Relaxed structures: Ir5Rh

In Ir5Rh, every Rh atom was replaced by Cu, Ru or Pt. Each began in the structure of Ir5Rh, and the atoms and the lattice relaxed within its symmetry.

Ir5Rh (P4/mmm), relaxed in r2SCAN (our DFT code):
{"group": "P4/mmm", "cell": {"a": 2.713, "c": 11.515}, "sites": [["Ir", "1d", 0.5, 0.5, 0.5], ["Ir", "2g", 0, 0, 0.3322], ["Ir", "2h", 0.5, 0.5, 0.1671], ["Rh", "1a", 0, 0, 0]]}

Ir5Rh (P4/mmm), relaxed in PBEsol (our DFT code):
{"group": "P4/mmm", "cell": {"a": 2.703, "c": 11.468}, "sites": [["Ir", "1d", 0.5, 0.5, 0.5], ["Ir", "2g", 0, 0, 0.3321], ["Ir", "2h", 0.5, 0.5, 0.1668], ["Rh", "1a", 0, 0, 0]]}

Ir5Rh (P4/mmm), relaxed in LDA (GPAW):
{"group": "P4/mmm", "cell": {"a": 2.685, "c": 11.393}, "sites": [["Ir", "1d", 0.5, 0.5, 0.5], ["Ir", "2g", 0, 0, 0.3322], ["Ir", "2h", 0.5, 0.5, 0.167], ["Rh", "1a", 0, 0, 0]]}

Ir5Ru (P4/mmm), relaxed in LDA (GPAW):
{"group": "P4/mmm", "cell": {"a": 2.682, "c": 11.378}, "sites": [["Ir", "1d", 0.5, 0.5, 0.5], ["Ir", "2g", 0, 0, 0.3333], ["Ir", "2h", 0.5, 0.5, 0.1637], ["Ru", "1a", 0, 0, 0]]}

Ir5Pt (P4/mmm), relaxed in LDA (GPAW):
{"group": "P4/mmm", "cell": {"a": 2.696, "c": 11.487}, "sites": [["Ir", "1d", 0.5, 0.5, 0.5], ["Ir", "2g", 0, 0, 0.3337], ["Ir", "2h", 0.5, 0.5, 0.1726], ["Pt", "1a", 0, 0, 0]]}
